Relaxed structures: Sc2MoAl2Ga

Shear strain was applied to Sc2MoAl2Ga between [010] and [100]. The strain is the decrease of the right angle between them, in hundredths of a radian. Indices refer to the conventional cell of the ordered crystal (C2/m). On the hexagonal axes of the simpler crystal in which Ga and Al aren't told apart, [010] is of the type <11-20>. Only the atoms relaxed in the strained cells.

Sc2MoAl2Ga (C2/m), relaxed in r2SCAN+SOC (our DFT code):
{"group": "C2/m", "cell": {"a": 9.205, "b": 5.336, "c": 5.332, "beta": 125.34}, "sites": [["Al", "4f", 0.25, 0.25, 0.5], ["Ga", "2c", 0, 0, 0.5], ["Mo", "2a", 0, 0, 0], ["Sc", "4i", 0.1299, 0.5, 0.8897]]}

Sc2MoAl2Ga (C2/m), relaxed in SCAN+rVV10 (VASP):
{"group": "C2/m", "cell": {"a": 9.184, "b": 5.324, "c": 5.315, "beta": 125.36}, "sites": [["Al", "4e", 0.25, 0.25, 0], ["Ga", "2c", 0, 0, 0.5], ["Mo", "2a", 0, 0, 0], ["Sc", "4i", 0.1305, 0.5, 0.3696]]}

Sc2MoAl2Ga (C2/m), +1.8% shear strain between [010] and [100], relaxed in r2SCAN (our DFT code):
{"group": "P-1", "cell": {"a": 5.283, "b": 5.306, "c": 5.334, "alpha": 60.2, "beta": 89.96, "gamma": 60.48}, "sites": [["Al", "1d", 0.5, 0, 0], ["Al", "1h", 0.5, 0.5, 0.5], ["Ga", "1e", 0.5, 0.5, 0], ["Mo", "1a", 0, 0, 0], ["Sc", "2i", 0.1104, 0.2615, 0.3683]]}

Sc2MoAl2Ga (C2/m), +1.8% shear strain between [010] and [100], relaxed in PBEsol (our DFT code):
{"group": "P-1", "cell": {"a": 5.25, "b": 5.277, "c": 5.305, "alpha": 60.21, "beta": 89.91, "gamma": 60.39}, "sites": [["Al", "1d", 0.5, 0, 0], ["Al", "1h", 0.5, 0.5, 0.5], ["Ga", "1e", 0.5, 0.5, 0], ["Mo", "1a", 0, 0, 0], ["Sc", "2i", 0.1111, 0.2607, 0.3684]]}

Sc2MoAl2Ga (C2/m), +1.8% shear strain between [010] and [100], relaxed in HSE06 (our DFT code):
{"group": "P-1", "cell": {"a": 5.284, "b": 5.306, "c": 5.334, "alpha": 60.21, "beta": 89.96, "gamma": 60.48}, "sites": [["Al", "1d", 0.5, 0, 0], ["Al", "1h", 0.5, 0.5, 0.5], ["Ga", "1e", 0.5, 0.5, 0], ["Mo", "1a", 0, 0, 0], ["Sc", "2i", 0.1092, 0.2625, 0.3676]]}

Sc2MoAl2Ga (C2/m), +1.8% shear strain between [010] and [100], relaxed in LDA (CP2K):
{"group": "P-1", "cell": {"a": 5.188, "b": 5.214, "c": 5.234, "alpha": 60.21, "beta": 60.74, "gamma": 60.48}, "sites": [["Al", "1d", 0.5, 0, 0], ["Al", "1f", 0.5, 0, 0.5], ["Ga", "1e", 0.5, 0.5, 0], ["Mo", "1a", 0, 0, 0], ["Sc", "2i", 0.1119, 0.6289, 0.6312]]}

Sc2MoAl2Ga (C2/m), +3.6% shear strain between [010] and [100], relaxed in r2SCAN (our DFT code):
{"group": "P-1", "cell": {"a": 5.242, "b": 5.293, "c": 5.336, "alpha": 60.41, "beta": 61.48, "gamma": 60.83}, "sites": [["Al", "1d", 0.5, 0, 0], ["Al", "1f", 0.5, 0, 0.5], ["Ga", "1e", 0.5, 0.5, 0], ["Mo", "1a", 0, 0, 0], ["Sc", "2i", 0.1102, 0.6295, 0.6337]]}

Sc2MoAl2Ga (C2/m), +3.6% shear strain between [010] and [100], relaxed in PBEsol (our DFT code):
{"group": "P-1", "cell": {"a": 5.209, "b": 5.264, "c": 5.308, "alpha": 60.4, "beta": 61.45, "gamma": 60.74}, "sites": [["Al", "1d", 0.5, 0, 0], ["Al", "1f", 0.5, 0, 0.5], ["Ga", "1e", 0.5, 0.5, 0], ["Mo", "1a", 0, 0, 0], ["Sc", "2i", 0.1109, 0.6288, 0.6335]]}

Sc2MoAl2Ga (C2/m), +3.6% shear strain between [010] and [100], relaxed in HSE06 (our DFT code):
{"group": "P-1", "cell": {"a": 5.242, "b": 5.293, "c": 5.337, "alpha": 60.4, "beta": 61.48, "gamma": 60.83}, "sites": [["Al", "1d", 0.5, 0, 0], ["Al", "1f", 0.5, 0, 0.5], ["Ga", "1e", 0.5, 0.5, 0], ["Mo", "1a", 0, 0, 0], ["Sc", "2i", 0.1089, 0.6298, 0.6346]]}

Sc2MoAl2Ga (C2/m), +3.6% shear strain between [010] and [100], relaxed in LDA (CP2K):
{"group": "P-1", "cell": {"a": 5.147, "b": 5.201, "c": 5.235, "alpha": 60.47, "beta": 61.52, "gamma": 60.83}, "sites": [["Al", "1d", 0.5, 0, 0], ["Al", "1f", 0.5, 0, 0.5], ["Ga", "1e", 0.5, 0.5, 0], ["Mo", "1a", 0, 0, 0], ["Sc", "2i", 0.1117, 0.6287, 0.6329]]}

Sc2MoAl2Ga (C2/m), +5.4% shear strain between [010] and [100], relaxed in r2SCAN (our DFT code):
{"group": "P-1", "cell": {"a": 5.2, "b": 5.279, "c": 5.338, "alpha": 60.66, "beta": 62.27, "gamma": 61.18}, "sites": [["Al", "1d", 0.5, 0, 0], ["Al", "1f", 0.5, 0, 0.5], ["Ga", "1e", 0.5, 0.5, 0], ["Mo", "1a", 0, 0, 0], ["Sc", "2i", 0.1099, 0.629, 0.6357]]}

Sc2MoAl2Ga (C2/m), +5.4% shear strain between [010] and [100], relaxed in PBEsol (our DFT code):
{"group": "P-1", "cell": {"a": 5.168, "b": 5.25, "c": 5.309, "alpha": 60.66, "beta": 62.23, "gamma": 61.09}, "sites": [["Al", "1d", 0.5, 0, 0], ["Al", "1f", 0.5, 0, 0.5], ["Ga", "1e", 0.5, 0.5, 0], ["Mo", "1a", 0, 0, 0], ["Sc", "2i", 0.1107, 0.6283, 0.6355]]}

Sc2MoAl2Ga (C2/m), +5.4% shear strain between [010] and [100], relaxed in r2SCAN+SOC (our DFT code):
{"group": "P-1", "cell": {"a": 5.2, "b": 5.279, "c": 5.338, "alpha": 60.65, "beta": 62.26, "gamma": 61.18}, "sites": [["Al", "1d", 0.5, 0, 0], ["Al", "1f", 0.5, 0, 0.5], ["Ga", "1e", 0.5, 0.5, 0], ["Mo", "1a", 0, 0, 0], ["Sc", "2i", 0.1099, 0.629, 0.6357]]}

Sc2MoAl2Ga (C2/m), +5.4% shear strain between [010] and [100], relaxed in SCAN+rVV10 (VASP):
{"group": "P-1", "cell": {"a": 5.184, "b": 5.267, "c": 5.326, "alpha": 60.66, "beta": 62.23, "gamma": 61.15}, "sites": [["Al", "1d", 0.5, 0, 0], ["Al", "1f", 0.5, 0, 0.5], ["Ga", "1e", 0.5, 0.5, 0], ["Mo", "1a", 0, 0, 0], ["Sc", "2i", 0.1104, 0.6283, 0.6359]]}

Sc2MoAl2Ga (C2/m), +5.4% shear strain between [010] and [100], relaxed in HSE06 (our DFT code):
{"group": "P-1", "cell": {"a": 5.201, "b": 5.279, "c": 5.338, "alpha": 60.66, "beta": 62.27, "gamma": 61.18}, "sites": [["Al", "1d", 0.5, 0, 0], ["Al", "1f", 0.5, 0, 0.5], ["Ga", "1e", 0.5, 0.5, 0], ["Mo", "1a", 0, 0, 0], ["Sc", "2i", 0.1085, 0.6294, 0.6368]]}

Sc2MoAl2Ga (C2/m), +5.4% shear strain between [010] and [100], relaxed in LDA (CP2K):
{"group": "P-1", "cell": {"a": 5.107, "b": 5.188, "c": 5.236, "alpha": 60.72, "beta": 62.3, "gamma": 61.18}, "sites": [["Al", "1d", 0.5, 0, 0], ["Al", "1f", 0.5, 0, 0.5], ["Ga", "1e", 0.5, 0.5, 0], ["Mo", "1a", 0, 0, 0], ["Sc", "2i", 0.1115, 0.6282, 0.6347]]}
